Relaxed structures: MgRh2O4

One point defect at a time was put into MgRh2O4: O vacancy; Mg vacancy. The perfect cell has 28 atoms. Its lattice was held, and the atoms relaxed.

MgRh2O4 (Fd-3m), relaxed in r2SCAN (VASP):
{"group": "Fd-3m", "origin": 2, "cell": {"a": 8.552}, "sites": [["Mg", "8a", 0.125, 0.125, 0.125], ["O", "32e", 0.0098, 0.0098, 0.7402], ["Rh", "16d", 0, 0, 0.5]]}

A neutral O vacancy in MgRh2O4 (Fd-3m), 28-atom cell, relaxed in r2SCAN (VASP):
27
Lattice="0 -4.2758 -4.2758 0 -4.2758 4.2758 -8.5516 0 0" pbc="T T T"
O -0.998 -3.288 -3.279
O -7.391 -3.115 -1.161
O -1.161 -5.435 -1.133
Rh -5.346 -3.186 -1.09
Rh -3.237 -5.328 -0.984
O -5.25 -5.236 -0.984
O -3.297 -3.297 -0.979
O -0.998 -0.997 -0.988
Mg 0 -4.274 -0.001
Mg -4.257 -0.021 0.021
Rh -5.256 -5.307 1.032
O -5.25 -3.292 0.96
O -7.567 -0.981 0.981
Rh -7.476 -7.472 1.06
O -5.414 -7.386 1.135
Rh -3.237 -3.292 1.052
Rh -1.077 -1.085 1.085
O -7.384 -5.428 1.152
O -1.161 -3.143 1.159
O -3.108 -1.189 1.189
Mg -2.174 -6.373 2.098
Mg -6.417 -2.137 2.137
O -5.414 -5.411 3.11
O -3.143 -3.139 3.139
Rh -7.476 -5.336 3.196
Rh -1.085 -3.212 3.212
O -7.574 -3.283 3.283

A neutral O vacancy in MgRh2O4 (Fd-3m), 28-atom cell, relaxed in PBEsol (Quantum ESPRESSO):
27
Lattice="0 -4.2679 -4.2679 0 -4.2679 4.2679 -8.5358 0 0" pbc="T T T"
O -0.99 -3.289 -3.281
O -7.367 -3.102 -1.166
O -1.166 -5.434 -1.14
Rh -5.331 -3.183 -1.085
Rh -3.225 -5.318 -0.977
O -5.225 -5.219 -0.967
O -3.297 -3.303 -0.965
O -0.99 -0.987 -0.979
Mg -0.005 -4.265 -0.003
Mg -4.244 -0.021 0.021
Rh -5.243 -5.302 1.034
O -5.225 -3.301 0.951
O -7.564 -0.971 0.971
Rh -7.464 -7.459 1.06
O -5.413 -7.366 1.142
Rh -3.225 -3.291 1.05
Rh -1.077 -1.082 1.082
O -7.36 -5.428 1.16
O -1.166 -3.128 1.167
O -3.094 -1.199 1.199
Mg -2.21 -6.316 2.048
Mg -6.404 -2.134 2.134
O -5.413 -5.41 3.098
O -3.128 -3.125 3.125
Rh -7.464 -5.328 3.191
Rh -1.082 -3.208 3.208
O -7.569 -3.287 3.287

A neutral Mg vacancy in MgRh2O4 (Fd-3m), 28-atom cell, relaxed in r2SCAN (VASP):
{"group": "P-4m2", "cell": {"a": 6.047, "c": 8.552}, "sites": [["Mg", "1c", 0.5, 0.5, 0.5], ["Mg", "2g", 0, 0.5, 0.7583], ["O", "4j", 0, 0.229, 0.62], ["O", "4j", 0, 0.2905, 0.148], ["O", "4k", 0.2301, 0.5, 0.3702], ["O", "4k", 0.2674, 0.5, 0.8892], ["Rh", "4j", 0, 0.2499, 0.3765], ["Rh", "4k", 0.2512, 0.5, 0.1279]]}

A neutral Mg vacancy in MgRh2O4 (Fd-3m), 28-atom cell, relaxed in PBEsol (Quantum ESPRESSO):
{"group": "P-4m2", "cell": {"a": 6.036, "c": 8.536}, "sites": [["Mg", "1c", 0.5, 0.5, 0.5], ["Mg", "2g", 0, 0.5, 0.7591], ["O", "4j", 0, 0.2273, 0.6195], ["O", "4j", 0, 0.2912, 0.1487], ["O", "4k", 0.2281, 0.5, 0.3698], ["O", "4k", 0.2689, 0.5, 0.8904], ["Rh", "4j", 0, 0.2499, 0.3769], ["Rh", "4k", 0.2512, 0.5, 0.1284]]}
